Cubic Cu7AgP4 from first principles

Cu7AgP4 was derived from Cu2P (Fm-3m) by replacing 12.5% of the Cu by Ag in an ordered pattern.

Method
The geometry is from r2SCAN (500 eV cutoff) under symmetry constraints. Values from the hybrid HSE06, PBEsol and the machine-learned potential PET-MAD-S 1.6 follow a separate relaxation.

Computing times, on virtual CPUs of a shared AMD EPYC server
Method | k-points | One run
r2SCAN | 6×6×6 | 80 s on 1 CPU
PBEsol | 6×6×6 | 44 s on 1 CPU
HSE06 | 6×6×6 | 2 min on 8 CPUs
PET-MAD-S 1.6 | n/a | 1.3 s on 1 CPU
One run is the wall time to compute the 12-atom cell from scratch, at fixed geometry with those k-points, plus any analysis of its bands, orbitals and charges, which differs between methods.

The formation energy's elemental references include orthorhombic P. HSE06 tends to make a metal's bands too wide and its moments too large, so a GGA is often nearer to measurement. The density of states is a broadened average over interpolated bands, and can be 20% or more from the value at the Fermi level itself.

Structure
The crystal is cubic (P-43m). Its primitive cell in POSCAR format:
Cu7AgP4
1.0
0 5.5308 0
0 0 5.5308
5.5308 0 0
P Ag Cu
4 1 7
Direct
0.9901 0.9901 0.9901
0.9901 0.5099 0.5099
0.5099 0.9901 0.5099
0.5099 0.5099 0.9901
0.25 0.25 0.25
0.25 0.75 0.75
0.75 0.25 0.75
0.75 0.75 0.25
0.75 0.75 0.75
0.75 0.25 0.25
0.25 0.75 0.25
0.25 0.25 0.75

Properties
Property | r2SCAN | HSE06 | PBEsol | PET-MAD-S 1.6
Formation energy (eV/atom) | −0.055 | −0.031 | −0.054 | −0.030
Volume per atom (Å³) | 14.10 | 14.39 | 13.78 | 14.11
Bulk modulus (GPa) | n/a | n/a | 134 | 117
Density of states within 0.4 eV of E_F (states/eV per atom) | 0.40 | 0.34 | 0.40 | n/a

It has no band gap in r2SCAN, and the states at the Fermi level are mainly P p and Cu d. It has none in HSE06 either.

Stability
At 0 K, r2SCAN finds no imaginary vibration at the zone centre. Its r2SCAN energy of mixing from Cu2P and Ag2P in the Fm-3m structure is +33 meV/atom.